Crystal record: LiBiS3 (R-3c)

This crystal was derived from LiNbO3 (R-3c) by replacing Nb by Bi, then replacing O by S.

How was it computed?
We optimised the atoms and lattice with plane-wave PBE in VASP, keeping the symmetry. For comparison we relaxed it with the machine-learned potential SevenNet-l3i5.

Computing times, on virtual CPUs of a shared server
Method | k-points | One run
PBE (VASP) | 6×6×6 | not given
r2SCAN (GPAW) | 6×6×6 | 6.3 min on 6 CPUs
SevenNet-l3i5 | n/a | under 1 s on 1 CPU
One run is the wall time to compute the 10-atom cell from scratch, at fixed geometry with those k-points, plus any analysis of its bands, orbitals and charges, which differs between methods.

The cell's proportions changed by 25% as it relaxed. A machine-learned potential finds that this structure, once disturbed, distorts and gains at least 293 meV per atom. The density of states is a broadened average over interpolated bands, and can be 20% or more from the value at the Fermi level itself. The formation energy's elemental references include the S8 molecule.

Where are the atoms?
data_LiBiS3
_symmetry_space_group_name_H-M 'R-3c'
_symmetry_Int_Tables_number 167
_cell_length_a 7.228
_cell_length_b 7.228
_cell_length_c 15.356
_cell_angle_alpha 90
_cell_angle_beta 90
_cell_angle_gamma 120
loop_
_atom_site_label
_atom_site_fract_x
_atom_site_fract_y
_atom_site_fract_z
Li1 0 0 0.25
S1 0 0.33 0.25
Bi1 0 0 0

What does the calculation predict?
Formation energy (eV/atom): PBE gives −0.145, SevenNet-l3i5 gives −0.205
Volume per atom (Å³): PBE gives 23.16, SevenNet-l3i5 gives 22.60
Density of states at E_F (states/eV per atom): PBE gives 0.98
Highest phonon at Γ (cm⁻¹): PBE gives 379, SevenNet-l3i5 gives 393

It has no band gap in PBE, and the states at the Fermi level are mainly S p. Local-orbital PBEsol in the program SIESTA disagrees on the density of states at E_F, giving 0.65 states/eV per atom.

What is known of its stability?
At 0 K, PBE finds it unstable, with imaginary vibration at the zone centre (down to 110i cm⁻¹).